Relaxed structures: Zr4ZnGa

Films of Zr4ZnGa with (101) faces were cut to different thicknesses. Each has the bulk's composition, and bare surfaces. The in-plane lattice was held at the bulk's, and all atoms relaxed.

Zr4ZnGa (P4/mcc), relaxed in r2SCAN:
{"group": "P4/mcc", "cell": {"a": 6.822, "c": 5.213}, "sites": [["Ga", "2c", 0.5, 0.5, 0.25], ["Zn", "2a", 0, 0, 0.25], ["Zr", "8m", 0.1532, 0.3485, 0]]}

Zr4ZnGa (P4/mcc), relaxed in PBEsol:
{"group": "P4/mcc", "cell": {"a": 6.771, "c": 5.109}, "sites": [["Ga", "2c", 0.5, 0.5, 0.25], ["Zn", "2a", 0, 0, 0.25], ["Zr", "8m", 0.1527, 0.3478, 0]]}

The (101) surface of Zr4ZnGa (P4/mcc), 4.1 Å film, relaxed in r2SCAN:
12
Lattice="6.8219 0 0 0 8.5864 0 0 0 15.85" pbc="T T F"
Zr 2.68 7.79 6.636
Ga 3.467 1.962 6.673
Zn 6.771 6.383 6.709
Zr 5.748 3.656 6.848
Zr 2.306 4.556 7.366
Zr 5.667 0.383 7.602
Zr 1.155 1.848 8.248
Zr 4.516 6.262 8.484
Zr 1.074 7.161 9.002
Zn 0.051 4.434 9.141
Ga 3.355 0.269 9.177
Zr 4.142 3.027 9.214

The (101) surface of Zr4ZnGa (P4/mcc), 4.1 Å film, relaxed in PBEsol:
12
Lattice="6.7707 0 0 0 8.4822 0 0 0 15.85" pbc="T T F"
Ga 3.439 1.944 6.664
Zn 6.711 6.304 6.704
Zr 2.641 7.694 6.659
Zr 5.71 3.601 6.862
Zr 2.295 4.513 7.372
Zr 5.62 0.374 7.6
Zr 1.151 1.83 8.25
Zr 4.476 6.173 8.478
Zr 1.061 7.085 8.988
Zn 0.06 4.382 9.146
Ga 3.331 0.26 9.186
Zr 4.129 2.992 9.191

The (101) surface of Zr4ZnGa (P4/mcc), 6.1 Å film, relaxed in r2SCAN:
18
Lattice="6.8219 0 0 0 8.5864 0 0 0 17.8996" pbc="T T F"
Zr 5.786 3.412 6.733
Zr 2.411 7.782 6.689
Ga 3.413 1.853 6.753
Zn 6.809 6.131 6.824
Zr 5.778 0.183 7.368
Zr 2.352 4.468 7.369
Zr 1.058 1.907 8.588
Zr 4.395 6.199 8.583
Ga 3.454 0.321 8.95
Zn 0.008 4.614 8.95
Zr 4.395 3.03 9.316
Zr 1.058 7.322 9.312
Zr 5.778 0.459 10.532
Zr 2.352 4.76 10.531
Zn 6.809 3.098 11.075
Ga 3.413 7.376 11.147
Zr 2.411 1.446 11.211
Zr 5.786 5.817 11.167

The (101) surface of Zr4ZnGa (P4/mcc), 6.1 Å film, relaxed in PBEsol:
18
Lattice="6.7707 0 0 0 8.4822 0 0 0 17.8996" pbc="T T F"
Zr 2.378 7.656 6.724
Ga 3.379 1.821 6.766
Zr 5.748 3.329 6.767
Zn 6.751 6.043 6.833
Zr 5.739 0.179 7.389
Zr 2.345 4.417 7.395
Zr 1.05 1.898 8.596
Zr 4.374 6.136 8.591
Ga 3.423 0.317 8.95
Zn 0.007 4.558 8.95
Zr 4.374 2.981 9.309
Zr 1.05 7.218 9.303
Zr 5.739 0.455 10.511
Zr 2.345 4.699 10.505
Zn 6.751 3.073 11.066
Zr 5.748 5.787 11.132
Ga 3.379 7.296 11.133
Zr 2.378 1.46 11.176

The (101) surface of Zr4ZnGa (P4/mcc), 8.2 Å film, relaxed in r2SCAN:
24
Lattice="6.8219 0 0 0 8.5864 0 0 0 19.9491" pbc="T T F"
Zr 2.63 7.85 6.599
Ga 3.452 1.952 6.724
Zr 5.85 3.611 6.694
Zn 0.113 6.293 6.786
Zr 5.752 0.302 7.368
Zr 2.376 4.564 7.397
Zr 1.068 1.946 8.459
Zr 4.524 6.281 8.524
Ga 3.428 0.371 8.956
Zn 0.03 4.633 8.985
Zr 4.453 3.031 9.277
Zr 1.073 7.326 9.264
Zr 5.749 0.314 10.685
Zr 2.369 4.608 10.672
Zn 6.791 3.007 10.964
Ga 3.394 7.268 10.994
Zr 2.297 1.358 11.425
Zr 5.754 5.694 11.49
Zr 4.446 3.075 12.553
Zr 1.07 7.337 12.581
Zn 6.709 1.347 13.163
Ga 3.37 5.687 13.225
Zr 0.972 4.028 13.256
Zr 4.192 8.376 13.351

The (101) surface of Zr4ZnGa (P4/mcc), 8.2 Å film, relaxed in PBEsol:
24
Lattice="6.7707 0 0 0 8.4822 0 0 0 19.9491" pbc="T T F"
Ga 3.4 1.891 6.748
Zr 5.774 3.525 6.75
Zr 2.61 7.672 6.653
Zn 0.101 6.187 6.834
Zr 5.707 0.277 7.394
Zr 2.369 4.487 7.453
Zr 1.054 1.925 8.485
Zr 4.492 6.203 8.548
Ga 3.397 0.36 8.967
Zn 0.028 4.579 8.999
Zr 4.424 2.984 9.288
Zr 1.061 7.233 9.284
Zr 5.709 0.313 10.665
Zr 2.346 4.563 10.661
Zn 6.743 2.967 10.95
Ga 3.374 7.187 10.982
Zr 2.278 1.344 11.401
Zr 5.716 5.622 11.464
Zr 4.402 3.059 12.496
Zr 1.064 7.27 12.556
Zn 6.67 1.36 13.115
Zr 0.996 4.022 13.2
Ga 3.371 5.656 13.201
Zr 4.161 8.357 13.296
